Crystal record: InGa2N2Sb (P3m1)

This crystal was built from InGa2As2Sb (P3m1; itself made from GaAs by substitution) by replacing As by N.

How was it computed?
We optimised the atoms and lattice with plane-wave PBEsol in VASP, keeping the symmetry. For comparison we relaxed it with the machine-learned potential PET-MAD-S 1.6.

Computing times, on virtual CPUs of a shared server
Method | k-points | One run
PBEsol (VASP) | 11×11×4 | 2.2 min on 1 CPU
PET-MAD-S 1.6 | n/a | under 1 s on 1 CPU
One run is the wall time to compute the 6-atom cell from scratch, at fixed geometry with those k-points, plus any analysis of its bands, orbitals and charges, which differs between methods.

An atom moved by 1.1 Å as the cell relaxed, so its bonds may not be those that it was built with. The cell's proportions changed by 46% as it relaxed. A machine-learned potential finds that this structure, once disturbed, distorts and gains at least 7 meV per atom. The density of states is a broadened average over interpolated bands, and can be 20% or more from the value at the Fermi level itself.

What does the calculation predict?
Property | PBEsol | PET-MAD-S 1.6
Formation energy (eV/atom) | −0.263 | −0.310
Volume per atom (Å³) | 16.75 | 17.22
Density of states at E_F (states/eV per atom) | 0.21 | n/a
Highest phonon at Γ (cm⁻¹) | n/a | 644

It has no band gap in PBEsol.

What is known of its stability?
At 0 K, local-orbital PBE+D3 in the program CP2K finds no imaginary vibration at the zone centre, though PET-MAD-S 1.6 finds it unstable against strain.

Where are the atoms?
data_InGa2N2Sb
_symmetry_space_group_name_H-M 'P3m1'
_symmetry_Int_Tables_number 156
_cell_length_a 3.178
_cell_length_b 3.178
_cell_length_c 11.488
_cell_angle_alpha 90
_cell_angle_beta 90
_cell_angle_gamma 120
loop_
_atom_site_label
_atom_site_fract_x
_atom_site_fract_y
_atom_site_fract_z
Ga1 0.6667 0.3333 0.4075
Ga2 0.3333 0.6667 0.6357
N1 0 0 0.6886
N2 0.3333 0.6667 0.464
In1 0 0 0.8834
Sb1 0.6667 0.3333 0.1708